Relaxed structures: B2PN

In B2PN, one N atom in 8 was replaced by C, O or Si. All runs used one cell of 32 atoms, in which the atoms and the lattice relaxed.

C substituting for N in B2PN (P-4m2), 1 in 8, relaxed in r2SCAN (VASP):
{"group": "I-42m", "cell": {"a": 8.158, "c": 8.364}, "sites": [["B", "8i", 0.1245, 0.1245, 0.3966], ["B", "8i", 0.1256, 0.1256, 0.8974], ["B", "16j", 0.1243, 0.3749, 0.603], ["C", "2a", 0, 0, 0], ["N", "2b", 0, 0, 0.5], ["N", "4c", 0, 0.5, 0], ["N", "8i", 0.2476, 0.2476, 0.4999], ["P", "16j", 0.0009, 0.2501, 0.7503]]}

C substituting for N in B2PN (P-4m2), 1 in 8, relaxed in PBE (VASP):
{"group": "I-42m", "cell": {"a": 8.162, "c": 8.41}, "sites": [["B", "8i", 0.1245, 0.1245, 0.3972], ["B", "8i", 0.1258, 0.1258, 0.8982], ["B", "16j", 0.1243, 0.3749, 0.6023], ["C", "2a", 0, 0, 0], ["N", "2b", 0, 0, 0.5], ["N", "4c", 0, 0.5, 0], ["N", "8i", 0.2476, 0.2476, 0.4999], ["P", "16j", 0.001, 0.2501, 0.7504]]}

O substituting for N in B2PN (P-4m2), 1 in 8, spin-polarized, relaxed in r2SCAN (VASP):
32
Lattice="-4.2273 4.1228 -4.1597 -4.2273 4.0766 4.1142 4.2273 4.1228 -4.1597" pbc="T T T"
B -2.136 8.422 -6.224
N -1.058 5.158 -5.189
O 2.541 5.158 -5.189
P -3.143 7.173 -5.191
P 0.989 7.234 -5.18
N -1.089 9.258 -5.212
B -2.136 10.094 -4.199
B -0.051 4.28 -4.136
B -2.065 6.02 -4.13
B 1.893 5.963 -4.127
B -3.85 4.127 -3.809
N -3.28 9.237 -3.205
P 3.175 3.16 -3.128
N 0.947 5.156 -3.058
P -1.079 7.286 -3.077
N -3.036 5.119 -3.025
B -4.272 5.971 -2.062
B -0.037 6.022 -2.06
B -6.293 8.374 -2.133
B -2.334 8.43 -2.136
B -4.279 10.113 -2.128
B -2.034 4.253 -1.984
N -1.028 5.135 -1.052
P -7.37 7.22 -1.073
P -3.238 7.159 -1.083
B -2.034 6.017 -0.12
B -0.037 4.248 -0.044
B -4.272 4.299 -0.041
N -3.036 5.152 0.921
P -1.079 2.985 0.974
P -5.28 7.111 1.024
B -3.85 6.143 1.705

O substituting for N in B2PN (P-4m2), 1 in 8, spin-polarized, relaxed in PBE (VASP):
32
Lattice="-4.232 4.1414 -4.1685 -4.232 4.0935 4.1214 4.232 4.1414 -4.1685" pbc="T T T"
B -2.141 8.465 -6.237
N -1.061 5.182 -5.2
O 2.558 5.182 -5.2
P -3.147 7.206 -5.199
P 0.991 7.265 -5.193
N -1.09 9.299 -5.223
B -2.141 10.133 -4.21
B -0.052 4.307 -4.146
B -2.07 6.041 -4.138
B 1.897 5.987 -4.135
B -3.852 4.139 -3.81
N -3.284 9.278 -3.213
P 3.175 3.17 -3.13
N 0.948 5.179 -3.066
P -1.08 7.317 -3.086
N -3.041 5.144 -3.029
B -4.274 5.992 -2.07
B -0.038 6.043 -2.066
B -6.302 8.415 -2.14
B -2.335 8.47 -2.143
B -4.284 10.15 -2.132
B -2.038 4.278 -1.99
N -1.028 5.158 -1.055
P -3.241 7.191 -1.085
P -7.379 7.25 -1.079
B -2.038 6.037 -0.12
B -4.274 4.323 -0.04
B -0.038 4.272 -0.044
N -3.041 5.172 0.92
P -1.08 2.999 0.976
P -5.289 7.146 1.02
B -3.852 6.176 1.7

Si substituting for N in B2PN (P-4m2), 1 in 8, relaxed in r2SCAN (VASP):
{"group": "I-42m", "cell": {"a": 8.338, "c": 8.351}, "sites": [["B", "8i", 0.1191, 0.1191, 0.3938], ["B", "8i", 0.1501, 0.1501, 0.8853], ["B", "16j", 0.1207, 0.3768, 0.6026], ["N", "2b", 0, 0, 0.5], ["N", "4c", 0, 0.5, 0], ["N", "8i", 0.2388, 0.2388, 0.4969], ["P", "16j", 0.0022, 0.253, 0.7512], ["Si", "2a", 0, 0, 0]]}

Si substituting for N in B2PN (P-4m2), 1 in 8, relaxed in PBE (VASP):
{"group": "I-42m", "cell": {"a": 8.351, "c": 8.382}, "sites": [["B", "8i", 0.1189, 0.1189, 0.3942], ["B", "8i", 0.1507, 0.1507, 0.8858], ["B", "16j", 0.1207, 0.3766, 0.602], ["N", "2b", 0, 0, 0.5], ["N", "4c", 0, 0.5, 0], ["N", "8i", 0.2384, 0.2384, 0.4969], ["P", "16j", 0.0021, 0.253, 0.7514], ["Si", "2a", 0, 0, 0]]}
